Relaxed structures from a DFT study of Cr on Zr's site in ZrO2 (P21/c)

They can include metastable forms and reference structures, such as a clean host or a free molecule. Learned potentials proposed many of the starting structures, and made any amorphous part.

A periodic cell (CrO96Zr47, atomic moments summing to 1.8 μB), relaxed in r2SCAN:
144
Lattice="-4.2916 10.4506 -5.2504 -4.2916 -10.4506 -5.2504 -6.8758 0 10.5295" pbc="T T T"
Cr -7.49 0.214 -8.754
O -9.115 1.253 -8.061
O -8.695 -1.312 -7.757
O -6.916 -4.337 -7.064
O -6.874 0.877 -7.08
Zr -10.314 -0.225 -6.793
Zr -8.103 2.392 -6.368
Zr -8.1 -2.824 -6.349
O -6.375 3.481 -6.061
O -6.364 -1.736 -6.047
O -4.666 -9.041 -5.531
O -4.536 -3.959 -5.362
O -9.675 1.277 -5.391
O -4.528 1.265 -5.357
O -4.522 6.519 -5.361
O -9.195 -1.264 -5.13
O -7.343 1.721 -4.451
O -7.351 -3.484 -4.42
O -7.331 6.977 -4.422
Zr -5.591 -7.674 -4.168
Zr -5.556 8.129 -4.152
Zr -10.77 -2.398 -4.142
Zr -5.621 -2.4 -4.13
Zr -5.627 2.835 -4.139
Zr -8.522 -5.02 -3.715
Zr -3.399 -5.015 -3.723
Zr -8.534 0.218 -3.722
Zr -3.38 0.218 -3.707
Zr -8.528 5.464 -3.719
Zr -3.394 5.451 -3.72
O -6.802 -6.114 -3.43
O -11.959 -0.884 -3.42
O -6.807 -0.874 -3.428
O -6.812 4.349 -3.43
O -10.113 -3.885 -2.723
O -4.956 -3.892 -2.728
O -10.112 1.339 -2.737
O -4.975 1.349 -2.733
O -4.956 6.598 -2.731
O -4.494 -6.604 -2.506
O -9.629 -1.348 -2.497
O -4.482 -1.349 -2.497
O -9.643 3.878 -2.483
O -4.482 3.892 -2.503
O -7.787 -4.357 -1.791
O -2.632 -4.361 -1.803
O -12.941 0.869 -1.791
O -7.791 0.873 -1.796
O -2.657 0.87 -1.81
O -7.786 6.098 -1.796
Zr -6.055 -5.45 -1.52
Zr -11.21 -0.22 -1.509
Zr -6.053 -0.22 -1.509
Zr -6.054 5.015 -1.513
Zr -8.97 -2.835 -1.086
Zr -3.794 -2.828 -1.074
Zr -8.976 2.392 -1.084
Zr -3.821 2.397 -1.092
Zr -8.97 7.614 -1.087
O -7.246 -6.952 -0.79
O -12.387 -1.734 -0.773
O -7.243 -1.744 -0.799
O -2.067 -1.727 -0.809
O -7.251 3.491 -0.799
O -2.126 3.528 -0.798
O -7.231 8.714 -0.81
O -5.386 -3.954 -0.1
O -10.562 -3.948 -0.086
O -10.567 1.262 -0.09
O -5.4 1.27 -0.101
O -10.547 6.478 -0.093
O -5.383 6.495 -0.105
O -10.068 -6.488 0.129
O -4.903 -6.494 0.124
O -10.067 -1.273 0.139
O -4.912 -1.269 0.131
O -4.926 3.956 0.127
O -10.097 3.935 0.157
O -8.207 -8.722 0.818
O -8.22 -3.499 0.839
O -8.227 1.736 0.835
O -3.065 1.735 0.821
O -8.217 6.963 0.83
O -13.372 -3.478 0.851
O -13.506 1.568 0.921
Zr -6.48 -7.619 1.11
Zr -11.648 -2.414 1.116
Zr -6.483 -2.404 1.119
Zr -6.49 2.833 1.117
Zr -11.667 2.81 1.151
Zr -9.403 -5.018 1.549
Zr -9.403 0.213 1.537
Zr -4.243 0.218 1.534
Zr -9.41 5.45 1.549
O -7.678 -0.882 1.827
O -2.51 -0.878 1.828
O -7.683 4.353 1.829
O -7.688 -6.13 1.857
O -12.941 -0.891 1.883
O -12.855 4.304 1.861
O -10.972 -3.89 2.533
O -5.833 -3.89 2.533
O -10.994 1.322 2.531
O -5.82 1.336 2.521
O -10.99 6.566 2.537
O -10.511 -6.59 2.763
O -10.541 -1.355 2.751
O -5.346 -1.347 2.757
O -10.512 3.867 2.762
O -5.35 3.877 2.753
O -10.489 9.105 2.758
O -3.461 0.896 3.432
O -8.662 -4.381 3.48
O -8.665 0.859 3.464
O -8.659 6.113 3.466
Zr -6.921 -0.225 3.744
Zr -6.926 5.016 3.738
Zr -12.079 -5.452 3.761
Zr -6.937 -5.479 3.77
Zr -12.032 -0.233 3.795
Zr -12.069 5.014 3.767
Zr -9.891 -8.1 4.157
Zr -9.836 -2.848 4.18
Zr -9.833 2.392 4.176
Zr -4.672 2.39 4.154
Zr -9.845 7.658 4.186
O -8.106 3.484 4.446
O -8.144 -7.01 4.524
O -8.109 -1.752 4.452
O -6.248 1.267 5.133
O -10.921 -6.489 5.397
O -10.908 -1.278 5.405
O -5.781 -1.276 5.38
O -10.929 3.964 5.394
O -10.903 9.29 5.407
O -9.078 -3.506 6.093
O -9.082 1.744 6.09
Zr -7.355 -2.393 6.383
Zr -7.35 2.833 6.365
Zr -5.102 0.212 6.779
O -8.532 -0.876 7.086
O -8.536 4.355 7.083
O -6.668 1.329 7.731
Zr -7.759 -0.189 9.027

A periodic cell (CrO96Zr47, charge -2, atomic moments summing to 3.4 μB), relaxed in r2SCAN:
144
Lattice="-4.2916 10.4506 -5.2504 -4.2916 -10.4506 -5.2504 -6.8758 0 10.5295" pbc="T T T"
O -8.863 -1.447 -7.716
O -6.926 -4.379 -7.054
O -6.928 0.886 -6.944
Zr -10.286 -0.203 -6.805
Zr -8.118 -2.841 -6.363
Zr -8.115 2.35 -6.375
O -6.369 -1.781 -6.085
O -6.373 3.494 -6.064
O -4.538 -9.189 -5.369
O -4.528 -3.963 -5.366
O -4.523 1.268 -5.364
O -4.532 6.467 -5.368
O -9.688 1.253 -5.307
O -9.186 -1.273 -5.115
O -7.356 -3.487 -4.412
O -7.376 1.77 -4.382
O -7.354 6.967 -4.425
Zr -5.621 -2.393 -4.156
Zr -5.627 2.821 -4.155
Zr -5.573 -7.679 -4.111
Zr -10.767 -2.388 -4.149
Zr -5.601 8.076 -4.127
Zr -8.518 -5.02 -3.717
Zr -3.382 -5.006 -3.729
Zr -8.541 0.224 -3.714
Zr -3.39 0.211 -3.737
Zr -8.527 5.446 -3.727
Zr -3.384 5.433 -3.731
O -6.791 -6.115 -3.435
O -11.949 -0.869 -3.427
O -6.799 -0.864 -3.446
O -6.8 4.355 -3.436
O -4.962 6.517 -2.75
O -10.105 -3.886 -2.731
O -4.961 -3.878 -2.74
O -10.116 1.346 -2.706
O -4.962 1.332 -2.738
O -5.117 -9.026 -2.623
O -4.439 -6.547 -2.514
O -9.629 -1.35 -2.495
O -4.477 -1.348 -2.508
O -9.625 3.879 -2.5
O -4.475 3.858 -2.508
O -7.781 -4.368 -1.792
O -2.629 -4.343 -1.808
O -12.924 0.868 -1.786
O -7.792 0.856 -1.779
O -2.633 0.859 -1.807
O -7.784 6.087 -1.791
Zr -6.037 -5.46 -1.525
Zr -11.203 -0.227 -1.5
Zr -6.048 -0.221 -1.52
Zr -6.044 5 -1.523
Zr -8.971 -2.843 -1.091
Zr -3.812 -2.832 -1.093
Zr -8.971 2.392 -1.082
Zr -3.799 2.384 -1.093
Zr -8.946 7.629 -1.086
O -7.232 -6.975 -0.807
O -12.38 -1.762 -0.815
O -7.235 -1.752 -0.816
O -2.108 -1.725 -0.812
O -7.23 3.472 -0.812
O -2.07 3.463 -0.822
O -7.234 8.712 -0.799
O -10.536 -3.967 -0.099
O -5.395 -3.958 -0.112
O -10.54 1.264 -0.09
O -5.396 1.265 -0.109
O -10.538 6.502 -0.097
O -5.392 6.485 -0.108
O -10.058 -6.499 0.137
O -4.917 -6.487 0.123
O -10.053 -1.272 0.127
O -4.918 -1.268 0.121
O -10.043 3.967 0.126
O -4.904 3.953 0.119
O -8.218 -8.7 0.843
O -13.372 -3.491 0.845
O -8.217 -3.483 0.834
O -8.219 1.743 0.841
O -3.074 1.747 0.833
O -8.214 6.966 0.84
O -13.357 1.848 0.857
Zr -6.472 -7.62 1.115
Zr -11.649 -2.373 1.134
Zr -6.482 -2.397 1.111
Cr -14.349 0.163 1.106
Zr -11.647 2.835 1.121
Zr -6.48 2.828 1.111
Zr -9.403 -5.007 1.548
Zr -4.244 0.219 1.538
Zr -9.398 5.443 1.546
Zr -9.413 0.215 1.551
O -7.656 -6.083 1.814
O -7.665 -0.869 1.815
O -2.54 -0.873 1.804
O -12.777 -0.84 1.787
O -12.788 4.406 1.817
O -7.659 4.354 1.818
O -10.977 -3.881 2.536
O -5.811 -3.881 2.518
O -5.836 1.345 2.522
O -10.963 1.357 2.538
O -10.967 6.581 2.533
O -10.481 9.11 2.748
O -10.483 -6.571 2.767
O -5.347 -1.351 2.75
O -10.475 -1.346 2.756
O -10.483 3.887 2.772
O -5.335 3.872 2.754
O -8.643 -4.342 3.462
O -3.527 0.838 3.47
O -8.64 0.867 3.466
O -8.645 6.078 3.468
Zr -6.904 -5.433 3.739
Zr -12.155 -0.195 3.708
Zr -6.91 -0.22 3.741
Zr -6.911 5.002 3.745
Zr -12.068 -5.462 3.761
Zr -12.071 4.998 3.758
Zr -9.811 -8.06 4.202
Zr -9.845 -2.818 4.168
Zr -9.836 2.385 4.175
Zr -4.665 2.38 4.161
Zr -9.842 7.618 4.177
O -8.073 -6.954 4.428
O -8.095 -1.74 4.447
O -8.088 3.472 4.453
O -6.247 1.265 5.156
O -10.951 9.098 5.344
O -10.915 -6.493 5.391
O -10.932 -1.269 5.388
O -5.766 -1.266 5.379
O -10.909 3.944 5.396
O -9.083 -3.466 6.092
O -9.067 1.733 6.095
Zr -7.344 -2.39 6.369
Zr -7.335 2.825 6.381
Zr -5.101 0.218 6.795
O -8.524 -0.87 7.081
O -8.52 4.344 7.082
O -6.67 1.34 7.785
Zr -7.765 -0.226 9.017

A periodic cell (CrO96Zr47, charge -1, atomic moments summing to 2.7 μB), relaxed in r2SCAN:
144
Lattice="-4.2916 10.4506 -5.2504 -4.2916 -10.4506 -5.2504 -6.8758 0 10.5295" pbc="T T T"
Cr -7.571 0.138 -8.742
O -9.209 1.312 -8.016
O -8.705 -1.323 -7.76
O -6.922 -4.341 -7.064
O -6.909 0.854 -7.063
Zr -10.314 -0.207 -6.794
Zr -8.099 -2.823 -6.35
Zr -8.108 2.382 -6.382
O -6.366 -1.741 -6.05
O -6.371 3.478 -6.077
O -4.675 -9.05 -5.509
O -4.536 -3.949 -5.364
O -9.682 1.278 -5.37
O -4.531 1.272 -5.368
O -4.528 6.512 -5.367
O -9.196 -1.262 -5.134
O -7.353 -3.48 -4.421
O -7.354 1.733 -4.446
O -7.341 6.977 -4.428
Zr -5.587 -7.666 -4.156
Zr -5.63 2.833 -4.152
Zr -5.571 8.117 -4.157
Zr -10.774 -2.396 -4.147
Zr -5.622 -2.391 -4.137
Zr -8.525 -5.012 -3.716
Zr -3.395 -5.004 -3.728
Zr -8.542 0.225 -3.72
Zr -3.385 0.223 -3.721
Zr -8.532 5.462 -3.726
Zr -3.389 5.456 -3.727
O -6.804 -6.102 -3.433
O -11.953 -0.877 -3.434
O -6.811 -0.867 -3.433
O -6.809 4.357 -3.441
O -10.115 -3.882 -2.728
O -4.96 -3.88 -2.732
O -4.978 1.35 -2.742
O -10.116 1.35 -2.731
O -4.957 6.593 -2.735
O -4.476 -6.572 -2.507
O -9.631 -1.346 -2.5
O -4.484 -1.341 -2.5
O -9.636 3.884 -2.492
O -4.487 3.893 -2.511
O -7.787 -4.354 -1.794
O -2.633 -4.352 -1.803
O -12.935 0.864 -1.807
O -7.794 0.877 -1.797
O -2.663 0.873 -1.813
O -7.787 6.097 -1.801
Zr -6.051 -5.446 -1.523
Zr -11.212 -0.221 -1.508
Zr -6.06 -0.214 -1.514
Zr -6.054 5.014 -1.519
Zr -8.976 -2.833 -1.085
Zr -3.802 -2.825 -1.083
Zr -8.983 2.401 -1.08
Zr -3.819 2.402 -1.096
Zr -8.968 7.617 -1.087
O -7.24 -6.958 -0.803
O -12.379 -1.75 -0.8
O -7.242 -1.742 -0.805
O -2.084 -1.721 -0.81
O -7.248 3.494 -0.805
O -2.127 3.529 -0.808
O -7.229 8.71 -0.816
O -10.548 -3.96 -0.097
O -5.389 -3.951 -0.104
O -10.551 1.26 -0.096
O -5.404 1.273 -0.109
O -10.549 6.487 -0.097
O -5.384 6.495 -0.112
O -10.065 -6.491 0.131
O -4.906 -6.489 0.117
O -10.059 -1.267 0.136
O -4.914 -1.263 0.126
O -10.091 3.941 0.143
O -4.923 3.964 0.125
O -8.208 -8.707 0.819
O -13.377 -3.476 0.842
O -8.22 -3.49 0.837
O -8.219 1.741 0.832
O -3.081 1.747 0.824
O -8.219 6.959 0.83
O -13.45 1.656 0.878
Zr -6.479 -7.609 1.11
Zr -11.652 -2.381 1.129
Zr -6.487 -2.397 1.115
Zr -11.727 2.777 1.131
Zr -6.489 2.838 1.111
Zr -9.402 0.22 1.54
Zr -4.246 0.225 1.532
Zr -9.424 5.438 1.545
Zr -9.412 -5.012 1.551
O -7.676 -6.104 1.837
O -7.668 -0.87 1.82
O -2.517 -0.874 1.824
O -12.837 4.353 1.84
O -7.682 4.355 1.824
O -12.818 -0.88 1.855
O -10.977 -3.88 2.538
O -5.827 -3.882 2.526
O -10.973 1.331 2.539
O -5.822 1.346 2.518
O -10.987 6.577 2.534
O -10.509 -6.582 2.767
O -10.484 -1.347 2.765
O -5.342 -1.346 2.753
O -10.514 3.873 2.768
O -5.349 3.883 2.751
O -10.488 9.112 2.753
O -3.484 0.881 3.447
O -8.655 -4.366 3.474
O -8.648 0.874 3.463
O -8.664 6.103 3.466
Zr -6.915 -0.22 3.739
Zr -6.928 5.016 3.741
Zr -12.074 -5.45 3.76
Zr -6.928 -5.466 3.763
Zr -12.051 -0.231 3.756
Zr -12.068 5.012 3.756
Zr -9.867 -8.112 4.206
Zr -9.832 -2.837 4.176
Zr -9.835 2.398 4.171
Zr -4.676 2.396 4.156
Zr -9.844 7.656 4.182
O -8.099 -1.743 4.449
O -8.102 3.486 4.449
O -8.128 -6.985 4.483
O -6.248 1.269 5.136
O -10.928 -6.472 5.396
O -10.916 -1.272 5.398
O -5.772 -1.27 5.377
O -10.93 3.966 5.394
O -10.919 9.264 5.404
O -9.081 -3.483 6.095
O -9.081 1.748 6.092
Zr -7.351 -2.383 6.378
Zr -7.343 2.832 6.372
Zr -5.098 0.22 6.778
O -8.532 -0.866 7.08
O -8.533 4.356 7.08
O -6.667 1.328 7.742
Zr -7.761 -0.185 9.027

A periodic cell (CrO96Zr47, charge +1, atomic moments summing to 0.9 μB), relaxed in r2SCAN:
144
Lattice="-4.2916 10.4506 -5.2504 -4.2916 -10.4506 -5.2504 -6.8758 0 10.5295" pbc="T T T"
Cr -7.465 0.206 -8.791
O -9.097 1.235 -8.11
O -8.746 -1.359 -7.694
O -6.912 -4.323 -7.071
O -6.961 0.755 -7.09
Zr -10.323 -0.234 -6.776
Zr -8.121 2.393 -6.369
Zr -8.102 -2.836 -6.323
O -6.368 3.441 -6.084
O -6.362 -1.742 -6.025
O -4.664 -8.958 -5.59
O -4.528 -3.955 -5.351
O -9.676 1.279 -5.399
O -4.536 1.258 -5.358
O -4.506 6.556 -5.354
O -9.199 -1.266 -5.101
O -7.337 1.706 -4.468
O -7.342 -3.493 -4.403
O -7.318 6.982 -4.408
Zr -5.597 -7.659 -4.177
Zr -10.765 -2.393 -4.125
Zr -5.615 -2.408 -4.111
Zr -5.633 2.828 -4.137
Zr -5.563 8.131 -4.097
Zr -8.521 -5.021 -3.707
Zr -3.391 -5.018 -3.715
Zr -8.526 0.212 -3.715
Zr -3.378 0.219 -3.705
Zr -8.527 5.465 -3.713
Zr -3.398 5.45 -3.715
O -6.804 -6.118 -3.416
O -11.969 -0.892 -3.391
O -6.798 -0.88 -3.414
O -6.816 4.343 -3.435
O -10.107 -3.884 -2.713
O -4.935 -3.895 -2.716
O -10.106 1.337 -2.738
O -4.971 1.345 -2.733
O -4.958 6.572 -2.722
O -4.495 -6.611 -2.508
O -9.631 -1.344 -2.483
O -4.46 -1.349 -2.481
O -9.643 3.879 -2.484
O -4.485 3.889 -2.504
O -7.781 -4.354 -1.782
O -2.611 -4.357 -1.793
O -12.948 0.896 -1.773
O -7.78 0.874 -1.796
O -2.646 0.892 -1.82
O -7.785 6.102 -1.791
Zr -6.052 -5.447 -1.514
Zr -11.214 -0.21 -1.504
Zr -6.042 -0.221 -1.503
Zr -6.054 5.013 -1.508
Zr -8.958 -2.827 -1.083
Zr -3.769 -2.82 -1.057
Zr -8.961 2.385 -1.095
Zr -3.825 2.407 -1.088
Zr -8.971 7.617 -1.081
O -7.248 -6.944 -0.775
O -7.233 -1.738 -0.788
O -2.003 -1.719 -0.773
O -7.25 3.488 -0.8
O -2.144 3.562 -0.781
O -7.244 8.729 -0.783
O -12.394 -1.711 -0.745
O -12.437 3.442 -0.689
O -10.556 -3.942 -0.084
O -5.364 -3.95 -0.097
O -10.57 1.276 -0.087
O -5.396 1.275 -0.1
O -10.544 6.481 -0.089
O -5.386 6.493 -0.093
O -10.07 -6.482 0.126
O -4.894 -6.499 0.121
O -10.067 -1.267 0.146
O -4.898 -1.267 0.139
O -4.925 3.957 0.132
O -10.076 3.948 0.155
O -8.204 -8.731 0.822
O -13.357 -3.488 0.847
O -8.21 -3.496 0.843
O -8.235 1.742 0.839
O -3.049 1.72 0.807
O -8.213 6.971 0.835
O -13.562 1.439 0.931
Zr -6.478 -7.62 1.112
Zr -11.631 -2.427 1.116
Zr -6.476 -2.398 1.124
Zr -6.49 2.832 1.118
Zr -11.579 2.855 1.148
Zr -9.393 -5.009 1.544
Zr -9.403 0.213 1.54
Zr -4.247 0.227 1.542
Zr -9.391 5.465 1.545
O -7.684 -0.881 1.836
O -7.673 4.36 1.832
O -7.695 -6.142 1.872
O -12.956 -0.916 1.906
O -2.535 -0.892 1.856
O -12.862 4.257 1.88
O -10.962 -3.891 2.539
O -5.836 -3.892 2.536
O -11.036 1.327 2.529
O -5.826 1.339 2.523
O -10.977 6.559 2.542
O -10.518 -6.572 2.745
O -10.55 -1.354 2.76
O -5.353 -1.343 2.773
O -10.49 3.877 2.758
O -5.345 3.877 2.756
O -10.503 9.115 2.836
O -3.454 0.913 3.426
O -8.656 -4.379 3.482
O -8.683 0.859 3.463
O -8.638 6.134 3.461
Zr -6.904 5.012 3.738
Zr -6.933 -5.469 3.766
Zr -12.091 -5.433 3.766
Zr -12.023 -0.257 3.82
Zr -6.926 -0.223 3.753
Zr -12.065 5.013 3.774
Zr -9.906 -8.04 4.09
Zr -9.826 -2.852 4.19
Zr -9.839 2.39 4.179
Zr -4.669 2.389 4.157
Zr -9.807 7.628 4.185
O -8.114 3.495 4.441
O -8.112 -1.745 4.473
O -6.247 1.269 5.127
O -10.907 -6.474 5.391
O -10.901 -1.285 5.417
O -5.787 -1.278 5.41
O -10.943 3.973 5.39
O -10.873 9.463 5.605
O -9.062 -3.52 6.102
O -9.087 1.744 6.079
Zr -7.36 2.839 6.347
Zr -7.356 -2.386 6.409
Zr -5.099 0.212 6.787
O -8.525 -0.867 7.109
O -8.545 4.348 7.092
O -6.663 1.339 7.705
Zr -7.767 -0.146 9.048

A periodic cell (CrO96Zr47, charge +1, atomic moments summing to 0.9 μB), relaxed in r2SCAN:
144
Lattice="-4.2916 10.4506 -5.2504 -4.2916 -10.4506 -5.2504 -6.8758 0 10.5295" pbc="T T T"
Cr -7.472 0.158 -8.761
O -9.124 1.252 -8.084
O -8.709 -1.324 -7.72
O -6.914 -4.324 -7.071
O -6.964 0.743 -7.074
Zr -10.322 -0.221 -6.781
Zr -8.124 2.393 -6.37
Zr -8.098 -2.83 -6.328
O -6.367 3.438 -6.087
O -6.354 -1.747 -6.03
O -4.68 -8.962 -5.595
O -4.527 -3.958 -5.353
O -9.679 1.28 -5.391
O -4.534 1.258 -5.358
O -4.509 6.55 -5.355
O -9.195 -1.264 -5.116
O -7.341 1.713 -4.464
O -7.343 -3.491 -4.41
O -7.32 6.983 -4.412
Zr -5.597 -7.663 -4.171
Zr -10.763 -2.391 -4.132
Zr -5.615 -2.408 -4.114
Zr -5.634 2.831 -4.138
Zr -5.564 8.132 -4.112
Zr -8.521 -5.02 -3.71
Zr -3.392 -5.019 -3.717
Zr -8.527 0.213 -3.718
Zr -3.379 0.22 -3.705
Zr -8.528 5.466 -3.715
Zr -3.398 5.453 -3.716
O -6.803 -6.117 -3.418
O -11.966 -0.887 -3.397
O -6.797 -0.877 -3.421
O -6.814 4.35 -3.438
O -10.107 -3.883 -2.717
O -4.937 -3.893 -2.718
O -10.107 1.338 -2.736
O -4.972 1.349 -2.735
O -4.957 6.593 -2.72
O -4.49 -6.602 -2.507
O -9.629 -1.344 -2.49
O -4.463 -1.348 -2.485
O -9.643 3.879 -2.484
O -4.486 3.895 -2.504
O -7.78 -4.352 -1.786
O -2.612 -4.359 -1.796
O -12.951 0.892 -1.77
O -7.781 0.873 -1.797
O -2.652 0.889 -1.821
O -7.786 6.102 -1.794
Zr -6.053 -5.447 -1.516
Zr -11.215 -0.21 -1.507
Zr -6.042 -0.22 -1.505
Zr -6.055 5.016 -1.509
Zr -8.957 -2.827 -1.087
Zr -3.772 -2.821 -1.062
Zr -8.961 2.385 -1.097
Zr -3.825 2.408 -1.089
Zr -8.969 7.62 -1.083
O -7.248 -6.945 -0.777
O -7.232 -1.739 -0.793
O -2.012 -1.72 -0.782
O -7.25 3.489 -0.804
O -2.146 3.563 -0.784
O -7.237 8.726 -0.792
O -12.392 -1.714 -0.748
O -12.439 3.435 -0.687
O -10.554 -3.943 -0.088
O -5.367 -3.95 -0.098
O -10.572 1.275 -0.087
O -5.398 1.275 -0.101
O -10.543 6.481 -0.09
O -5.383 6.496 -0.097
O -10.07 -6.482 0.125
O -4.895 -6.498 0.12
O -10.064 -1.266 0.141
O -4.898 -1.267 0.137
O -4.927 3.958 0.13
O -10.077 3.949 0.155
O -8.207 -8.727 0.823
O -13.358 -3.485 0.848
O -8.211 -3.497 0.841
O -8.237 1.744 0.838
O -3.056 1.724 0.81
O -8.212 6.975 0.833
O -13.617 1.402 0.938
Zr -6.478 -7.621 1.112
Zr -11.623 -2.435 1.112
Zr -6.477 -2.398 1.122
Zr -6.49 2.833 1.116
Zr -11.575 2.858 1.146
Zr -9.392 -5.011 1.544
Zr -9.404 0.212 1.538
Zr -4.248 0.227 1.539
Zr -9.39 5.471 1.546
O -7.683 -0.879 1.832
O -7.674 4.362 1.829
O -7.695 -6.142 1.873
O -12.947 -0.931 1.911
O -2.526 -0.887 1.851
O -12.863 4.253 1.877
O -10.961 -3.894 2.537
O -5.837 -3.892 2.536
O -11.041 1.326 2.527
O -5.826 1.34 2.521
O -10.979 6.56 2.542
O -10.518 -6.576 2.747
O -10.544 -1.356 2.757
O -5.352 -1.343 2.768
O -10.489 3.878 2.755
O -5.346 3.878 2.754
O -10.501 9.114 2.822
O -3.459 0.908 3.43
O -8.656 -4.382 3.482
O -8.685 0.859 3.461
O -8.64 6.136 3.461
Zr -6.926 -0.222 3.75
Zr -6.908 5.014 3.735
Zr -6.934 -5.47 3.766
Zr -12.093 -5.437 3.766
Zr -12.016 -0.257 3.821
Zr -12.065 5.011 3.772
Zr -9.913 -8.047 4.095
Zr -9.825 -2.853 4.188
Zr -9.838 2.392 4.179
Zr -4.671 2.391 4.156
Zr -9.814 7.637 4.188
O -8.114 3.494 4.44
O -8.11 -1.747 4.468
O -6.248 1.27 5.125
O -10.908 -6.48 5.391
O -10.898 -1.285 5.414
O -5.785 -1.275 5.403
O -10.942 3.973 5.389
O -10.871 9.43 5.57
O -9.062 -3.52 6.1
O -9.087 1.746 6.079
Zr -7.36 2.84 6.346
Zr -7.355 -2.386 6.403
Zr -5.099 0.213 6.783
O -8.525 -0.866 7.102
O -8.545 4.352 7.088
O -6.663 1.338 7.704
Zr -7.767 -0.15 9.04

A periodic cell (CrO48Zr23, charge +1, atomic moments summing to 0.9 μB), relaxed in r2SCAN:
72
Lattice="6.0144 -5.2253 -5.2696 6.0144 5.2253 -5.2696 3.4302 0 10.5104" pbc="T T T"
O 8.546 0.926 -7.108
Zr 10.247 -0.242 -6.808
Zr 7.308 -2.816 -6.4
Zr 7.327 2.415 -6.365
O 9.04 -1.748 -6.023
O 10.893 1.308 -5.419
O 6.233 -1.267 -5.152
O 11.385 -1.253 -5.137
O 6.269 4.045 -5.089
O 8.101 1.726 -4.451
O 8.004 -3.566 -4.388
Zr 9.809 2.805 -4.208
Zr 9.867 -2.365 -4.137
Cr 7.044 -4.87 -3.707
Zr 6.895 0.218 -3.742
Zr 12.086 0.226 -3.743
O 8.606 -0.927 -3.433
O 5.454 -3.97 -2.836
O 5.336 1.328 -2.753
O 10.495 1.34 -2.782
O 5.787 -1.372 -2.527
O 10.971 -1.344 -2.523
O 5.779 3.859 -2.481
O 7.65 -4.327 -1.977
O 12.838 0.912 -1.851
O 2.508 0.902 -1.801
O 7.666 0.883 -1.836
Zr 4.229 -0.205 -1.536
Zr 9.387 -0.218 -1.536
Zr 14.57 -0.206 -1.515
Zr 6.462 -2.817 -1.137
Zr 6.47 2.397 -1.123
O 3.032 -1.707 -0.793
O 8.192 -1.737 -0.83
O 8.187 3.531 -0.839
O 4.878 1.284 -0.114
O 10.05 1.282 -0.142
O 5.378 -1.265 0.101
O 10.517 -1.264 0.105
O 7.265 -3.549 0.719
O 7.228 1.737 0.797
O 12.391 1.718 0.766
Zr 8.949 -2.387 1.085
Zr 8.956 2.847 1.094
Zr 6.038 0.234 1.507
Zr 11.188 0.234 1.515
O 2.367 -0.794 1.74
O 7.731 -0.908 1.82
O 12.879 -0.908 1.84
O 7.769 4.333 1.834
O 9.62 -3.869 2.499
O 4.444 1.345 2.503
O 9.611 1.35 2.496
O 4.805 -1.333 2.7
O 10.083 -1.331 2.734
O 10.103 3.89 2.745
O 6.781 0.877 3.425
Zr 3.367 -0.187 3.746
Zr 8.517 -0.205 3.726
Zr 5.601 -2.829 4.142
Zr 5.638 2.403 4.175
O 7.331 -1.728 4.443
O 7.363 3.511 4.464
O 4.034 1.27 5.13
O 9.2 1.291 5.133
O 9.243 -3.954 5.16
O 4.517 -1.257 5.365
O 6.378 1.743 6.069
Zr 8.101 -2.414 6.339
Zr 8.139 2.887 6.38
Zr 5.199 0.229 6.781
O 6.901 -0.894 7.078

A periodic cell (CrO48Zr23, charge +2), relaxed in HSE06:
72
Lattice="6.0144 -5.2253 -5.2696 6.0144 5.2253 -5.2696 3.4302 0 10.5104" pbc="T T T"
O 8.62 0.924 -7.163
Zr 10.266 -0.318 -6.795
Zr 7.438 2.333 -6.436
O 9.024 -1.769 -5.958
O 10.918 1.289 -5.464
O 6.235 -1.189 -5.185
O 11.386 -1.274 -5.113
O 6.298 4.507 -4.717
O 8.136 1.719 -4.484
O 7.861 -3.805 -4.369
Zr 9.87 2.765 -4.225
Zr 9.924 -2.364 -4.138
Zr 4.681 2.837 -4.088
Zr 6.933 0.211 -3.755
Zr 12.095 0.237 -3.782
O 8.615 -0.988 -3.422
O 5.579 -4.052 -2.919
O 5.367 1.257 -2.777
O 10.496 1.311 -2.817
O 5.788 -1.422 -2.551
O 11.006 -1.355 -2.527
O 5.745 3.751 -2.402
O 7.703 0.857 -1.862
O 12.814 0.957 -1.927
O 7.632 -4.464 -1.84
O 2.528 0.923 -1.826
Zr 4.236 -0.233 -1.553
Zr 9.417 -0.23 -1.56
Zr 14.522 -0.089 -1.581
Zr 6.497 -2.837 -1.165
Zr 6.524 2.335 -1.101
O 8.217 -1.758 -0.847
O 8.219 3.483 -0.788
O 3.013 -1.667 -0.716
O 10.089 1.273 -0.165
O 4.904 1.259 -0.117
O 5.396 -1.294 0.09
O 10.541 -1.266 0.085
O 7.268 -3.532 0.71
O 12.449 1.67 0.716
O 7.248 1.704 0.802
Zr 8.947 -2.381 1.045
Zr 8.944 2.834 1.123
Zr 6.038 0.214 1.507
Zr 11.222 0.223 1.467
Cr 1.121 0.209 1.68
O 7.732 -0.918 1.838
O 7.776 4.351 1.833
O 12.867 -0.978 1.898
O 2.415 -0.853 1.901
O 9.679 -3.88 2.374
O 4.436 1.321 2.483
O 9.683 1.324 2.459
O 4.825 -1.347 2.716
O 10.071 -1.324 2.696
O 10.072 3.892 2.87
O 6.823 0.953 3.38
Zr 8.509 -0.179 3.707
Zr 3.418 -0.218 3.819
Zr 10.712 -2.782 3.998
Zr 5.613 -2.818 4.151
Zr 5.694 2.428 4.174
O 7.249 -1.596 4.492
O 7.467 3.583 4.546
O 9.063 -3.662 4.812
O 4.128 1.279 5.093
O 9.258 1.403 5.1
O 4.502 -1.274 5.426
O 6.442 1.718 6.05
Zr 8.138 -2.418 6.27
Zr 5.244 0.211 6.783
O 6.88 -0.96 7.132
